Relaxed structures: Mg2Cd3O5

In Mg2Cd3O5 at 12 GPa, every Cd atom was replaced by Cu or Sn. Each began in the structure of Mg2Cd3O5, and the atoms and the lattice relaxed at 12 GPa within its symmetry.

Mg2Cu3O5 (I-4m2), at 12 GPa, spin-polarized, relaxed in PBE (VASP):
{"group": "I-4m2", "cell": {"a": 3.593, "c": 15.512}, "sites": [["Cu", "2b", 0, 0, 0.5], ["Cu", "4e", 0, 0, 0.3004], ["Mg", "4e", 0, 0, 0.0999], ["O", "2c", 0, 0.5, 0.25], ["O", "4f", 0, 0.5, 0.0434], ["O", "4f", 0, 0.5, 0.654]]}

Mg2Sn3O5 (I-4m2), at 12 GPa, relaxed in PBE (VASP):
{"group": "I-4m2", "cell": {"a": 3.165, "c": 28.543}, "sites": [["Mg", "4e", 0, 0, 0.0964], ["O", "2c", 0, 0.5, 0.25], ["O", "4f", 0, 0.5, 0.0576], ["O", "4f", 0, 0.5, 0.6355], ["Sn", "2b", 0, 0, 0.5], ["Sn", "4e", 0, 0, 0.3081]]}
